Relaxed structures: YPtPdIn

In YPtPdIn, one Y atom in 8 was replaced by Ti or Sr. All runs used one cell of 32 atoms, in which the atoms and the lattice relaxed.

YPtPdIn (P63mc), relaxed in HSE06:
{"group": "P6_3mc", "cell": {"a": 4.578, "c": 8.916}, "sites": [["In", "2a", 0, 0, 0.2561], ["Pd", "2b", "1/3", "2/3", 0.6654], ["Pt", "2b", "1/3", "2/3", 0.3375], ["Y", "2b", "1/3", "2/3", 0.0003]]}

Ti substituting for Y in YPtPdIn (P63mc), 1 in 8, relaxed in r2SCAN:
{"group": "P3m1", "cell": {"a": 9.087, "c": 8.882}, "sites": [["In", "1c", "2/3", "1/3", 0.2541], ["In", "1c", "2/3", "1/3", 0.7584], ["In", "3d", 0.1661, 0.3322, 0.7561], ["In", "3d", 0.1665, 0.333, 0.2508], ["Pd", "1a", 0, 0, 0.1642], ["Pd", "1b", "1/3", "2/3", 0.6685], ["Pd", "3d", 0.0102, 0.5051, 0.1597], ["Pd", "3d", 0.3357, 0.1679, 0.6655], ["Pt", "1a", 0, 0, 0.8404], ["Pt", "1b", "1/3", "2/3", 0.3309], ["Pt", "3d", 0.0141, 0.5071, 0.8479], ["Pt", "3d", 0.334, 0.167, 0.3407], ["Ti", "1b", "1/3", "2/3", 0.9915], ["Y", "1a", 0, 0, 0.5007], ["Y", "3d", 0.0036, 0.5018, 0.5008], ["Y", "3d", 0.3353, 0.1676, 0.0008]]}

Ti substituting for Y in YPtPdIn (P63mc), 1 in 8, relaxed in PBEsol:
{"group": "P3m1", "cell": {"a": 9.044, "c": 8.755}, "sites": [["In", "1c", "2/3", "1/3", 0.2527], ["In", "1c", "2/3", "1/3", 0.7586], ["In", "3d", 0.1661, 0.3322, 0.7555], ["In", "3d", 0.1663, 0.3327, 0.2504], ["Pd", "1a", 0, 0, 0.1644], ["Pd", "1b", "1/3", "2/3", 0.6696], ["Pd", "3d", 0.01, 0.505, 0.1605], ["Pd", "3d", 0.3356, 0.1678, 0.6656], ["Pt", "1a", 0, 0, 0.8405], ["Pt", "1b", "1/3", "2/3", 0.3305], ["Pt", "3d", 0.0129, 0.5064, 0.8467], ["Pt", "3d", 0.3341, 0.1671, 0.3406], ["Ti", "1b", "1/3", "2/3", 0.9945], ["Y", "1a", 0, 0, 0.5009], ["Y", "3d", 0.0036, 0.5018, 0.501], ["Y", "3d", 0.3353, 0.1676, 0.0009]]}

Ti substituting for Y in YPtPdIn (P63mc), 1 in 8, relaxed in HSE06:
{"group": "P3m1", "cell": {"a": 9.115, "c": 8.836}, "sites": [["In", "1c", "2/3", "1/3", 0.2598], ["In", "1c", "2/3", "1/3", 0.7557], ["In", "3d", 0.1661, 0.3322, 0.7592], ["In", "3d", 0.1665, 0.333, 0.2499], ["Pd", "1a", 0, 0, 0.1655], ["Pd", "1b", "1/3", "2/3", 0.6696], ["Pd", "3d", 0.0081, 0.5041, 0.1615], ["Pd", "3d", 0.3355, 0.1678, 0.667], ["Pt", "1a", 0, 0, 0.8375], ["Pt", "1b", "1/3", "2/3", 0.3254], ["Pt", "3d", 0.0141, 0.507, 0.8461], ["Pt", "3d", 0.3336, 0.1668, 0.3382], ["Ti", "1b", "1/3", "2/3", 0.991], ["Y", "1a", 0, 0, 0.5005], ["Y", "3d", 0.006, 0.503, 0.501], ["Y", "3d", 0.337, 0.1685, 0.0006]]}

Sr substituting for Y in YPtPdIn (P63mc), 1 in 8, relaxed in r2SCAN:
{"group": "P3m1", "cell": {"a": 9.144, "c": 9.02}, "sites": [["In", "1a", 0, 0, 0.256], ["In", "1a", 0, 0, 0.751], ["In", "3d", 0.5001, 0.0002, 0.2572], ["In", "3d", 0.5001, 0.0003, 0.7535], ["Pd", "1b", "1/3", "2/3", 0.1629], ["Pd", "1c", "2/3", "1/3", 0.6623], ["Pd", "3d", 0.1677, 0.3354, 0.6625], ["Pd", "3d", 0.3266, 0.1633, 0.1681], ["Pt", "1b", "1/3", "2/3", 0.8414], ["Pt", "1c", "2/3", "1/3", 0.3479], ["Pt", "3d", 0.1671, 0.3342, 0.3404], ["Pt", "3d", 0.3258, 0.1629, 0.8346], ["Sr", "1c", "2/3", "1/3", 0.0033], ["Y", "1b", "1/3", "2/3", 0.5002], ["Y", "3d", 0.1665, 0.333, 0.9999], ["Y", "3d", 0.3323, 0.1662, 0.5004]]}

Sr substituting for Y in YPtPdIn (P63mc), 1 in 8, relaxed in PBEsol:
{"group": "P3m1", "cell": {"a": 9.096, "c": 8.889}, "sites": [["In", "1b", "1/3", "2/3", 0.2504], ["In", "1b", "1/3", "2/3", 0.7436], ["In", "3d", 0.3329, 0.1665, 0.2466], ["In", "3d", 0.333, 0.1665, 0.7436], ["Pd", "1a", 0, 0, 0.3375], ["Pd", "1c", "2/3", "1/3", 0.8365], ["Pd", "3d", 0.1699, 0.3398, 0.8322], ["Pd", "3d", 0.501, 0.0019, 0.3369], ["Pt", "1a", 0, 0, 0.6527], ["Pt", "1c", "2/3", "1/3", 0.159], ["Pt", "3d", 0.1703, 0.3406, 0.1647], ["Pt", "3d", 0.5004, 0.0008, 0.6597], ["Sr", "1a", 0, 0, 0.997], ["Y", "1c", "2/3", "1/3", 0.4996], ["Y", "3d", 0.0005, 0.5002, 0.9998], ["Y", "3d", 0.167, 0.3341, 0.4994]]}

Sr substituting for Y in YPtPdIn (P63mc), 1 in 8, relaxed in HSE06:
{"group": "P3m1", "cell": {"a": 9.176, "c": 8.988}, "sites": [["In", "1c", "2/3", "1/3", 0.2556], ["In", "1c", "2/3", "1/3", 0.7549], ["In", "3d", 0.1668, 0.3336, 0.7539], ["In", "3d", 0.1668, 0.3336, 0.2597], ["Pd", "1a", 0, 0, 0.1644], ["Pd", "1b", "1/3", "2/3", 0.6638], ["Pd", "3d", 0.3315, 0.1657, 0.6642], ["Pd", "3d", 0.503, 0.0061, 0.1703], ["Pt", "1a", 0, 0, 0.8386], ["Pt", "1b", "1/3", "2/3", 0.3459], ["Pt", "3d", 0.3325, 0.1663, 0.3373], ["Pt", "3d", 0.5034, 0.0067, 0.8308], ["Sr", "1b", "1/3", "2/3", 0.0033], ["Y", "1a", 0, 0, 0.5001], ["Y", "3d", 0.333, 0.1665, 0.9998], ["Y", "3d", 0.5008, 0.0017, 0.5002]]}
